Computed properties of W3MoS5TeSe2 (Pm)

W3MoS5TeSe2 was built from W3MoS5Se3 (Pm; itself made from WS2 by substitution) by replacing 33.3% of the Se by Te in an ordered pattern.

Structure relaxed by rev-vdW-DF2 in the program VASP. Also run on that structure: G0W0@PBE (VASP) and GLLB-SC (GPAW).

Computing times, on virtual CPUs of a shared server
Method | k-points | One run
rev-vdW-DF2 (VASP) | 5×9×2 | not given
GLLB-SC (GPAW) | 5×9×2 | 5 min on 2 CPUs
HSEsol (VASP) | 3×5×1 | not given
G0W0@PBE (VASP) | 2×4×1 | not given
One run is the wall time to compute the 12-atom cell from scratch, at fixed geometry with those k-points, plus any analysis of its bands, orbitals and charges, which differs between methods.

The G0W0@PBE k-mesh misses a band edge, which was reached by a step of 0.30 eV along the rev-vdW-DF2 bands. Spin-orbit coupling is left out of the properties listed below, though the crystal holds Te and W. The formation energy's elemental references include the S8 molecule.

Band gap (eV): rev-vdW-DF2 gives 0.82, G0W0@PBE gives 1.23, GLLB-SC gives 1.35
Formation energy (eV/atom): rev-vdW-DF2 gives −0.766
Volume per atom (Å³): rev-vdW-DF2 gives 19.74
Harmonic-mean hole mass (m_e): GLLB-SC gives 0.96

In rev-vdW-DF2 the gap is indirect. The tight-binding model GFN1-xTB disagrees on the harmonic-mean hole mass, giving 1.31 m_e.

data_W3MoS5TeSe2
_symmetry_space_group_name_H-M 'Pm'
_symmetry_Int_Tables_number 6
_cell_length_a 5.596
_cell_length_b 3.244
_cell_length_c 13.051
_cell_angle_alpha 90
_cell_angle_beta 90.98
_cell_angle_gamma 90
loop_
_atom_site_label
_atom_site_fract_x
_atom_site_fract_y
_atom_site_fract_z
S1 0.1595 0.5 0.8792
S2 0.8411 0.5 0.1244
S3 0.1521 0.5 0.6404
S4 0.3495 0 0.3568
S5 0.6609 0 0.8767
Te1 0.8501 0.5 0.3906
Se1 0.3388 0 0.107
Se2 0.6483 0 0.6271
Mo1 0.6763 0 0.2398
W1 0.8247 0.5 0.7587
W2 0.1799 0.5 0.2398
W3 0.319 0 0.7597